Tetragonal TiZrNb2Si2 from first principles

This crystal was built from HfZrTa2Si2 (I4mm) by replacing Hf by Ti, then replacing Ta by Nb.

Structure relaxed by r2SCAN in our DFT code. Relaxed separately: PBEsol (our DFT code), the machine-learned potential MACE-MPA-0 and N12 (VASP).

Computing times, on virtual CPUs of a shared AMD EPYC server
Method | k-points | One run
r2SCAN (our DFT code) | 10×10×10 | 82 s on 1 CPU
PBEsol (our DFT code) | 10×10×10 | 48 s on 1 CPU
N12 (VASP) | 10×10×10 | not given
r2SCAN+SOC (our DFT code) | 10×10×10 | 2.2 min on 1 CPU
HSE06 (our DFT code) | 8×8×8 | 38 s on 6 CPUs
MACE-MPA-0 | n/a | under 1 s on 1 CPU
One run is the wall time to compute the 6-atom cell from scratch, at fixed geometry with those k-points, plus any analysis of its bands, orbitals and charges, which differs between methods.

N12 is a nonseparable gradient functional of the Minnesota family, fitted to molecules and solids. The density of states is a broadened average over interpolated bands, and can be 20% or more from the value at the Fermi level itself.

The crystal is tetragonal (I4mm). Its primitive cell in extended XYZ format, in Å:
6
Lattice="0 -3.7848 0 -3.7848 0 0 1.8924 -1.8924 -7.2543" pbc="T T T"
Si 0 -3.785 -6.67
Si 0 -3.785 -2.696
Zr -1.892 -1.892 -2.091
Ti -1.892 -1.892 -7.237
Nb -1.892 -3.785 -4.709
Nb 0 -1.892 -4.709

Property | r2SCAN | PBEsol | MACE-MPA-0 | N12
Formation energy (eV/atom) | −0.695 | −0.699 | −0.656 | −0.837
Volume per atom (Å³) | 17.32 | 16.91 | 17.43 | 16.89
Bulk modulus (GPa) | n/a | 160 | 148 | n/a
Density of states at E_F (states/eV per atom) | 0.48 | 0.49 | n/a | 0.50
Shear modulus (GPa) | n/a | 52 | 65 | n/a
Highest phonon at Γ (cm⁻¹) | 390 | 394 | 330 | n/a

It has no band gap in r2SCAN, and the states at the Fermi level are mainly Nb d and Ti d. It has none in HSE06 either.

At 0 K, r2SCAN finds no imaginary vibration at the zone centre, though MACE-MPA-0 finds it unstable, with imaginary vibration in a supercell of 24 atoms (down to 57i cm⁻¹).